Monoclinic BaSr2NiS4 from first principles

BaSr2NiS4 was modelled from Ba3NiO4 (R-3c) by replacing 66.7% of the Ba by Sr in an ordered pattern, then replacing O by S.

Structure relaxed by PBEsol in our DFT code. Relaxed separately: the hybrid HSE06 (our DFT code).

Computing times, on virtual CPUs of a shared AMD EPYC server
Method | k-points | One run
PBEsol (our DFT code) | 6×6×6 | 2.7 min on 4 CPUs
r2SCAN (our DFT code) | 6×6×6 | 83 s on 6 CPUs
r2SCAN50 (our DFT code) | 3×3×3 | 2.1 min on 16 CPUs
HSE06 (our DFT code) | 6×6×6 | 4.2 min on 16 CPUs
HSE06 (VASP) | 3×3×3 | not given
One run is the wall time to compute the 16-atom cell from scratch, at fixed geometry with those k-points, plus any analysis of its bands, orbitals and charges, which differs between methods. Semilocal runs correct the energies, forces and stresses of r2SCAN50 (our DFT code) for a coarse k-mesh, and a single run's time leaves them out.

The formation energy's elemental references include the S8 molecule. Bulk BaSr2NiS4 was computed with parallel spins. At its relaxed geometry under PBEsol, one antiparallel start ends about 15 meV per magnetic atom lower, so the moment, gap and stability given are not the ground state's.

Method | Band gap (eV) | Formation energy (eV/atom) | Spin moment per atom (μB) | Volume per atom (Å³)
PBEsol | 0.12 | −1.607 | 0.25 | 24.92
HSE06 | 1.89 | −1.823 | 0.25 | 26.36

The PBEsol gap is so narrow that the bands may be crossed or inverted. r2SCAN50 typically makes a semiconductor's gap 2.2 eV too wide. The hybrid r2SCAN50 in our DFT code disagrees on the band gap, giving 5.44 eV. PBEsol+DMFT in the program w2dynamics has no result, as its self-consistent loop didn't settle.

At 0 K, PBEsol finds no imaginary vibration at the zone centre, though r2SCAN in our DFT code finds it unstable in this magnetic order.

The crystal is monoclinic (C2/c). Its primitive cell in POSCAR format:
BaSr2NiS4
1.0
4.3862 2.6082 6.0939
-4.3862 2.6082 6.0939
0 -4.9059 5.9673
S Ni Ba Sr
8 2 2 4
Direct
0 0 0
0.5 0.5 0.5
0.0081 0.4919 0.25
0.9919 0.5081 0.75
0.2388 0.001 0.4901
0.7612 0.999 0.5099
0.499 0.2612 0.0099
0.501 0.7388 0.9901
0.2506 0.2494 0.25
0.7494 0.7506 0.75
0.6529 0.8471 0.25
0.3471 0.1529 0.75
0.245 0.6527 0.847
0.755 0.3473 0.153
0.8473 0.255 0.653
0.1527 0.745 0.347